Relaxed structures: WMoSi4

Films of WMoSi4 with (100) faces were cut to different thicknesses. Each has the bulk's composition, and bare surfaces. Indices refer to the conventional cell of the ordered crystal (C2/m). On the tetragonal axes of the simpler crystal in which Mo and W aren't told apart, (100) is of the type {001}. The in-plane lattice was held at the bulk's, and all atoms relaxed.

The (100) surface of WMoSi4 (C2/m), 3.9 Å film, relaxed in PBEsol (VASP):
6
Lattice="6.3954 0 0 0 3.1979 0 0 0 15.5856" pbc="T T F"
Si 0.001 0 6.568
Si 3.196 0 6.567
W 1.599 1.599 7.793
Mo 4.796 1.599 7.793
Si 0.002 0 9.019
Si 3.196 0 9.018

The (100) surface of WMoSi4 (C2/m), 7.8 Å film, relaxed in PBEsol (VASP):
12
Lattice="6.3954 0 0 0 3.1979 0 0 0 19.4966" pbc="T T F"
Si 3.202 0 6.595
Si 6.391 0 6.594
W 1.597 1.599 7.83
Mo 4.798 1.599 7.821
Si 3.201 0 9.118
Si 6.392 0 9.117
Si 1.596 1.599 10.379
Si 4.8 1.599 10.38
W 3.199 0 11.667
Mo 6.394 0 11.676
Si 1.595 1.599 12.901
Si 4.801 1.599 12.903

The (100) surface of WMoSi4 (C2/m), 11.7 Å film, relaxed in PBEsol (VASP):
18
Lattice="6.3954 0 0 0 3.1979 0 0 0 23.4076" pbc="T T F"
Si 3.2 0 6.585
Si 6.393 0 6.584
W 1.598 1.599 7.825
Mo 4.797 1.599 7.811
Si 3.202 0 9.097
Si 6.392 0 9.096
Si 1.594 1.599 10.393
Si 4.801 1.599 10.396
Mo 0 0 11.704
W 3.198 0 11.704
Si 1.595 1.599 13.012
Si 4.801 1.599 13.014
Si 0.004 0 14.312
Si 3.194 0 14.31
Mo 1.598 1.599 15.597
W 4.797 1.599 15.582
Si 0.002 0 16.824
Si 3.195 0 16.823

The (100) surface of WMoSi4 (C2/m), 15.6 Å film, relaxed in PBEsol (VASP):
24
Lattice="6.3954 0 0 0 3.1979 0 0 0 27.3185" pbc="T T F"
Si 3.198 0 6.577
Si 6.394 0 6.578
W 1.598 1.599 7.825
Mo 4.797 1.599 7.811
Si 3.201 0 9.09
Si 6.392 0 9.09
Si 1.595 1.599 10.384
Si 4.8 1.599 10.385
W 3.198 0 11.701
Mo 6.394 0 11.7
Si 1.595 1.599 12.99
Si 4.801 1.599 12.992
Si 0.004 0 14.329
Si 3.193 0 14.327
Mo 1.6 1.599 15.619
W 4.795 1.599 15.617
Si 0.003 0 16.934
Si 3.194 0 16.933
Si 1.602 1.599 18.229
Si 4.793 1.599 18.228
W 0 0 19.493
Mo 3.197 0 19.507
Si 1.6 1.599 20.741
Si 4.796 1.599 20.741
